Relaxed structures: TaSb2VO10

In TaSb2VO10, every V atom was replaced by P or Bi. Each began in the structure of TaSb2VO10, and the atoms and the lattice relaxed within its symmetry.

TaSb2BiO10 (Amm2), held on the lattice of TaSb2VO10, relaxed in PBEsol (VASP):
{"group": "Amm2", "cell": {"a": 6.936, "b": 6.894, "c": 9.314}, "sites": [["Bi", "2a", 0, 0, 0.798], ["O", "2a", 0, 0, 0.01], ["O", "2b", 0.5, 0, 0.4966], ["O", "4c", 0.2202, 0, 0.6582], ["O", "4c", 0.281, 0, 0.1764], ["O", "4d", 0, 0.207, 0.3349], ["O", "4e", 0.5, 0.2148, 0.8269], ["Sb", "2b", 0.5, 0, 0.2952], ["Sb", "2b", 0.5, 0, 0.6987], ["Ta", "2a", 0, 0, 0.2087]]}
